Ag7Au2 (C2/m)

Ag7Au2 was built from Ag7Cu2 (C2/m) by replacing Cu by Au.

The geometry is from r2SCAN (500 eV cutoff) under symmetry constraints. Values from PBEsol, the machine-learned potential PET-OMat-S and the hybrid HISS follow a separate relaxation.

Computing times, on virtual CPUs of a shared AMD EPYC server
Method | k-points | One run
r2SCAN | 12×12×3 | 2.3 min on 1 CPU
PBEsol | 12×12×3 | 87 s on 1 CPU
r2SCAN+SOC | 12×12×3 | 90 s on 4 CPUs
HISS | 11×11×3 | 1.7 min on 12 CPUs
HSE06 | 11×11×3 | 85 s on 12 CPUs
PET-OMat-S | n/a | under 1 s on 1 CPU
One run is the wall time to compute the 9-atom cell from scratch, at fixed geometry with those k-points, plus any analysis of its bands, orbitals and charges, which differs between methods.

r2SCAN: This metal's shear constants change too much with the k-mesh or smearing to give. HISS tends to make a metal's bands too wide and its moments too large, so a GGA is often nearer to measurement. HISS is a doubly range-separated hybrid on PBE, with exact exchange only at middle range. The density of states is a broadened average over interpolated bands, and can be 20% or more from the value at the Fermi level itself.

data_Ag7Au2
_symmetry_space_group_name_H-M 'C2/m'
_symmetry_Int_Tables_number 12
_cell_length_a 9.622
_cell_length_b 2.912
_cell_length_c 11.959
_cell_angle_alpha 90
_cell_angle_beta 111.41
_cell_angle_gamma 90
loop_
_atom_site_label
_atom_site_fract_x
_atom_site_fract_y
_atom_site_fract_z
Au1 0.111 0 0.4427
Ag1 0 0 0
Ag2 0.3346 0 0.3331
Ag3 0.7773 0 0.1109
Ag4 0.5557 0 0.2211

Property | Method and value
Formation energy (eV/atom) | r2SCAN gives −0.031, PBEsol gives −0.023, PET-OMat-S gives −0.031
Volume per atom (Å³) | r2SCAN gives 17.33, PBEsol gives 16.72, PET-OMat-S gives 17.85, HISS gives 17.65
Bulk modulus (GPa) | r2SCAN gives 113, PBEsol gives 130, PET-OMat-S gives 97
Density of states within 0.4 eV of E_F (states/eV per atom) | r2SCAN gives 0.25, PBEsol gives 0.26, HISS gives 0.21

It has no band gap in r2SCAN. It has none in HISS or HSE06 either.

At 0 K, PBEsol finds no imaginary vibration at the zone centre.